Relaxed structures: Ca3PbF8

In Ca3PbF8, one F atom in 16 was replaced by O, S or Cl. All runs used one cell of 24 atoms, in which the atoms and the lattice relaxed.

O substituting for F in Ca3PbF8 (Pm-3m), 1 in 16, spin-polarized, relaxed in PBE (VASP):
{"group": "R3m", "cell": {"a": 7.98, "c": 19.335}, "sites": [["Ca", "9b", 0.0012, 0.5006, 0.0003], ["Ca", "9b", 0.0031, 0.5015, 0.501], ["F", "3a", 0, 0, 0.1243], ["F", "3a", 0, 0, 0.3734], ["F", "3a", 0, 0, 0.6318], ["F", "9b", 0.0003, 0.5001, 0.3735], ["F", "9b", 0.0118, 0.5059, 0.8758], ["F", "9b", 0.1747, 0.3494, 0.4556], ["F", "9b", 0.1759, 0.3518, 0.9597], ["O", "3a", 0, 0, 0.8794], ["Pb", "3a", 0, 0, 0.5004], ["Pb", "3a", 0, 0, 0.993]]}

S substituting for F in Ca3PbF8 (Pm-3m), 1 in 16, spin-polarized, relaxed in PBE (VASP):
{"group": "R3m", "cell": {"a": 8.15, "c": 19.75}, "sites": [["Ca", "9b", 0.0047, 0.5024, 0.0002], ["Ca", "9b", 0.1788, 0.3576, 0.8319], ["F", "3a", 0, 0, 0.1262], ["F", "3a", 0, 0, 0.375], ["F", "3a", 0, 0, 0.6345], ["F", "9b", 0.0001, 0.5001, 0.1186], ["F", "9b", 0.0187, 0.5094, 0.8743], ["F", "9b", 0.17, 0.34, 0.71], ["F", "9b", 0.1801, 0.3602, 0.962], ["Pb", "3a", 0, 0, 0.0017], ["Pb", "3a", 0, 0, 0.4977], ["S", "3a", 0, 0, 0.8742]]}

Cl substituting for F in Ca3PbF8 (Pm-3m), 1 in 16, relaxed in PBE (VASP):
{"group": "R3m", "cell": {"a": 8.18, "c": 19.676}, "sites": [["Ca", "9b", 0.002, 0.501, 0.0009], ["Ca", "9b", 0.1798, 0.3595, 0.8324], ["Cl", "3a", 0, 0, 0.8649], ["F", "3a", 0, 0, 0.1305], ["F", "3a", 0, 0, 0.3697], ["F", "3a", 0, 0, 0.6322], ["F", "9b", 0.0059, 0.5029, 0.3788], ["F", "9b", 0.009, 0.5045, 0.12], ["F", "9b", 0.0198, 0.5099, 0.8758], ["F", "9b", 0.1738, 0.3476, 0.9591], ["Pb", "3a", 0, 0, 0.0035], ["Pb", "3a", 0, 0, 0.4979]]}
